Relaxed structures: FeNi2

The amount of Co in FeNi2 was varied, by putting it in place of one Fe atom in cells of 27 and 15 atoms. In each cell the atoms and the lattice relaxed.

Co substituting for Fe in FeNi2 (I4/mmm), 11.1% Co, spin-polarized, relaxed in PBEsol (VASP):
{"group": "I4/mmm", "cell": {"a": 7.404, "c": 10.447}, "sites": [["Co", "2a", 0, 0, 0], ["Fe", "8h", 0.1668, 0.1668, 0.5], ["Fe", "8i", 0, 0.3291, 0], ["Ni", "4e", 0, 0, 0.3341], ["Ni", "16m", 0.1665, 0.1665, 0.1669], ["Ni", "16n", 0, 0.3338, 0.3343]]}

Co substituting for Fe in FeNi2 (I4/mmm), 20% Co, spin-polarized, relaxed in PBEsol (VASP):
{"group": "I4/m", "cell": {"a": 5.507, "c": 10.465}, "sites": [["Co", "2a", 0, 0, 0], ["Fe", "8h", 0.1042, 0.3032, 0.5], ["Ni", "4e", 0, 0, 0.3354], ["Ni", "16i", 0.0991, 0.2993, 0.1665]]}
